Relaxed structures: ZrTiSi2

The amount of Ta in ZrTiSi2 was varied, by putting it in place of one Ti atom in cells of 32 and 16 atoms. In each cell the atoms and the lattice relaxed.

ZrTiSi2 (Pmn21), relaxed in r2SCAN (VASP):
{"group": "Pmn2_1", "cell": {"a": 3.715, "b": 6.754, "c": 5.173}, "sites": [["Si", "2a", 0, 0.191, 0.8602], ["Si", "2a", 0, 0.7223, 0.64], ["Ti", "2a", 0, 0.0744, 0.3739], ["Zr", "2a", 0, 0.576, 0.1259]]}

Ta substituting for Ti in ZrTiSi2 (Pmn21), 12.5% Ta, relaxed in r2SCAN (VASP):
32
Lattice="0 6.7539 5.1748 0 -6.752 5.1723 7.4328 0.0009 5.1735" pbc="T T T"
Ta 0 0.508 1.941
Si 0 -1.89 3.316
Si 0 -5.456 4.445
Si 3.713 1.284 4.448
Ti 1.852 -0.5 4.516
Ti 5.579 -0.498 4.528
Si 0 1.296 4.464
Zr 0 -2.864 5.83
Zr 3.716 -2.862 5.825
Zr 0 3.893 5.822
Zr 3.717 3.891 5.826
Si 1.87 -4.861 5.883
Si 1.862 1.875 5.899
Si 5.563 1.892 5.884
Si 1.86 -1.284 7.038
Si 5.567 -1.306 7.036
Si 1.866 5.447 7.037
Ti 0 0.501 7.109
Ti 3.728 0.503 7.108
Zr 1.857 -3.892 8.408
Zr 5.571 -3.889 8.411
Zr 1.861 2.864 8.412
Zr 5.576 2.861 8.409
Si 0 -1.872 8.483
Si 3.713 -1.872 8.49
Si 3.719 4.881 8.491
Si 3.72 1.285 9.622
Ti 1.854 -0.497 9.701
Ti 5.581 -0.499 9.69
Si 5.57 1.876 11.073
Si 5.572 -1.283 12.211
Ti 3.705 0.504 12.281

Ta substituting for Ti in ZrTiSi2 (Pmn21), 12.5% Ta, relaxed in PBEsol (GPAW):
32
Lattice="0 6.6974 5.1427 0 -6.6967 5.1419 7.407 0.0003 5.1423" pbc="T T T"
Ta 0 0.505 1.926
Si 0 -1.88 3.306
Si 0 -5.41 4.406
Si 0 1.288 4.431
Si 3.699 1.273 4.408
Ti 1.845 -0.498 4.487
Ti 5.56 -0.496 4.499
Zr 0 -2.844 5.8
Zr 3.703 -2.842 5.794
Zr 0 3.855 5.791
Zr 3.704 3.855 5.795
Si 1.865 -4.815 5.855
Si 1.857 1.862 5.874
Si 5.542 1.882 5.856
Si 1.854 -1.273 6.984
Si 5.546 -1.3 6.983
Si 1.861 5.397 6.983
Ti 0 0.499 7.063
Ti 3.716 0.499 7.061
Zr 1.849 -3.857 8.362
Zr 5.551 -3.854 8.364
Si 0 -1.859 8.442
Si 3.699 -1.86 8.448
Zr 1.856 2.843 8.365
Zr 5.558 2.84 8.362
Si 3.708 4.837 8.449
Ti 1.847 -0.495 9.641
Ti 5.562 -0.498 9.629
Si 3.708 1.273 9.551
Si 5.55 1.862 11.016
Si 5.553 -1.273 12.126
Ti 3.691 0.5 12.204

Ta substituting for Ti in ZrTiSi2 (Pmn21), 25% Ta, relaxed in r2SCAN (VASP):
16
Lattice="-3.7227 -0.0017 -5.1702 3.7227 -0.0017 -5.1702 0 -6.7478 -0.0022" pbc="T T T"
Zr 0 -2.865 -9.686
Ta 0 -6.243 -8.404
Zr -1.862 -3.893 -7.107
Zr 1.862 -3.893 -7.107
Si 0 -1.886 -7.025
Si 0 -5.461 -5.888
Ti -1.862 -0.497 -5.822
Ti 1.862 -0.497 -5.822
Si -1.853 -4.862 -4.461
Si 1.853 -4.862 -4.461
Zr 0 -2.862 -4.519
Si -1.853 -1.305 -3.308
Si 1.853 -1.305 -3.308
Ti 0 -6.251 -3.24
Si 0 -1.871 -1.854
Si 0 -5.456 -0.727

Ta substituting for Ti in ZrTiSi2 (Pmn21), 25% Ta, relaxed in PBEsol (GPAW):
16
Lattice="-3.7106 -0.0007 -5.1414 3.7106 -0.0007 -5.1414 0 -6.6937 -0.0009" pbc="T T T"
Zr 0 -2.844 -9.626
Ta 0 -6.19 -8.36
Zr -1.855 -3.857 -7.063
Zr 1.855 -3.857 -7.063
Si 0 -1.874 -6.976
Si 0 -5.415 -5.862
Ti -1.855 -0.493 -5.791
Ti 1.855 -0.493 -5.791
Zr 0 -2.842 -4.489
Si -1.845 -4.816 -4.427
Si 1.845 -4.816 -4.427
Si -1.845 -1.296 -3.301
Si 1.845 -1.296 -3.301
Ti 0 -6.199 -3.224
Si 0 -1.86 -1.833
Si 0 -5.412 -0.736
